Relaxed structures: MnFeGa2

In MnFeGa2, a fraction x of the Ga atoms was replaced by In. Every composition used one cell of 8 atoms with 4 of these sites, and the atoms and the lattice relaxed.

MnFeGa2 (P4/mmm), spin-polarized, relaxed in PBEsol:
{"group": "P4/mmm", "cell": {"a": 3.708, "c": 3.63}, "sites": [["Fe", "1c", 0.5, 0.5, 0], ["Ga", "2e", 0, 0.5, 0.5], ["Mn", "1a", 0, 0, 0]]}

MnFeGa2 (P4/mmm), spin-polarized, relaxed in HSE06 (doubtful):
{"group": "P4/mmm", "cell": {"a": 3.815, "c": 3.979}, "sites": [["Fe", "1c", 0.5, 0.5, 0], ["Ga", "2e", 0, 0.5, 0.5], ["Mn", "1a", 0, 0, 0]]}

MnFeGa2 (P4/mmm), spin-polarized, relaxed in HISS (doubtful):
{"group": "P4/mmm", "cell": {"a": 3.817, "c": 4.044}, "sites": [["Fe", "1c", 0.5, 0.5, 0], ["Ga", "2e", 0, 0.5, 0.5], ["Mn", "1a", 0, 0, 0]]}

Mn2Fe2InGa3 (Fmmm), spin-polarized, not the ground state, relaxed in r2SCAN (doubtful):
{"group": "Fmmm", "cell": {"a": 7.662, "b": 7.739, "c": 7.861}, "sites": [["Fe", "8d", 0.25, 0, 0.25], ["Ga", "4a", 0, 0, 0], ["Ga", "8e", 0.25, 0.25, 0], ["In", "4b", 0, 0, 0.5], ["Mn", "8c", 0, 0.25, 0.25]]}

MnFeInGa (Pmmm), spin-polarized, relaxed in PBEsol:
{"group": "Pmmm", "cell": {"a": 3.813, "b": 3.831, "c": 3.911}, "sites": [["Fe", "1d", 0.5, 0, 0.5], ["Ga", "1f", 0.5, 0.5, 0], ["In", "1g", 0, 0.5, 0.5], ["Mn", "1a", 0, 0, 0]]}

MnFeInGa (Pmmm), spin-polarized, relaxed in HISS (doubtful):
{"group": "Pmmm", "cell": {"a": 3.947, "b": 4.015, "c": 4.25}, "sites": [["Fe", "1f", 0.5, 0.5, 0], ["Ga", "1d", 0.5, 0, 0.5], ["In", "1g", 0, 0.5, 0.5], ["Mn", "1a", 0, 0, 0]]}

MnFeIn2 (P4/mmm), spin-polarized, relaxed in PBEsol:
{"group": "P4/mmm", "cell": {"a": 4.073, "c": 3.907}, "sites": [["Fe", "1c", 0.5, 0.5, 0], ["In", "2e", 0, 0.5, 0.5], ["Mn", "1a", 0, 0, 0]]}

MnFeIn2 (P4/mmm), spin-polarized, relaxed in r2SCAN:
{"group": "P4/mmm", "cell": {"a": 4.116, "c": 4.113}, "sites": [["Fe", "1c", 0.5, 0.5, 0], ["In", "2e", 0, 0.5, 0.5], ["Mn", "1a", 0, 0, 0]]}

MnFeIn2 (P4/mmm), spin-polarized, relaxed in HSE06 (doubtful: it relaxed to a cell whose proportions differ from the given one's by over 8%):
{"group": "P4/mmm", "cell": {"a": 4.151, "c": 4.316}, "sites": [["Fe", "1c", 0.5, 0.5, 0], ["In", "2e", 0, 0.5, 0.5], ["Mn", "1a", 0, 0, 0]]}

MnFeIn2 (P4/mmm), spin-polarized, relaxed in HISS (doubtful):
{"group": "P4/mmm", "cell": {"a": 4.159, "c": 4.349}, "sites": [["Fe", "1c", 0.5, 0.5, 0], ["In", "2e", 0, 0.5, 0.5], ["Mn", "1a", 0, 0, 0]]}
